Crystal record: TiCrN2 (P3m1)

TiCrN2 was modelled from TiMoN2 (P3m1; itself made from TaN by substitution) by replacing Mo by Cr.

Method
Structure relaxed by PBE in the program GPAW. Also run on that structure: r2SCAN (VASP). Relaxed separately: the machine-learned potential PET-OMat-S.

Computing times, on virtual CPUs of a shared server
Method | k-points | One run
PBE (GPAW) | 15×15×7 | 2.8 min on 4 CPUs
r2SCAN (VASP) | 15×15×7 | not given
PET-OMat-S | n/a | under 1 s on 1 CPU
One run is the wall time to compute the 4-atom cell from scratch, at fixed geometry with those k-points, plus any analysis of its bands, orbitals and charges, which differs between methods.

The Fermi velocity is from interpolated bands, which at times puts it 10 to 20% too low. The density of states is a broadened average over interpolated bands, and can be 20% or more from the value at the Fermi level itself. The spins were started parallel, and another order may lie lower.

Structure
The crystal is trigonal (P3m1). Its primitive cell in POSCAR format:
TiCrN2
1.0
3.2153 0 0
-1.6077 2.7846 0
0 0 5.1367
N Ti Cr
2 1 1
Direct
0.3333 0.6667 0.3752
0.6667 0.3333 0.8937
0.6667 0.3333 0.508
0.3333 0.6667 0.9931

Stability
At 0 K, PET-OMat-S finds no imaginary vibration in a supercell of 32 atoms.

Properties
Property | Method and value
Formation energy (eV/atom) | PBE gives −0.820, PET-OMat-S gives −0.952
Spin moment per atom (μB) | PBE gives 0.55, r2SCAN gives 0.69
Volume per atom (Å³) | PBE gives 11.50, PET-OMat-S gives 11.43
Bulk modulus (GPa) | PET-OMat-S gives 182
Density of states at E_F (states/eV per atom) | PBE gives 0.67, r2SCAN gives 0.55
Mean Fermi velocity (10⁵ m/s) | PBE gives 3.3, r2SCAN gives 3.6

It has no band gap in PBE, and the states at the Fermi level are mainly Cr d and Ti d.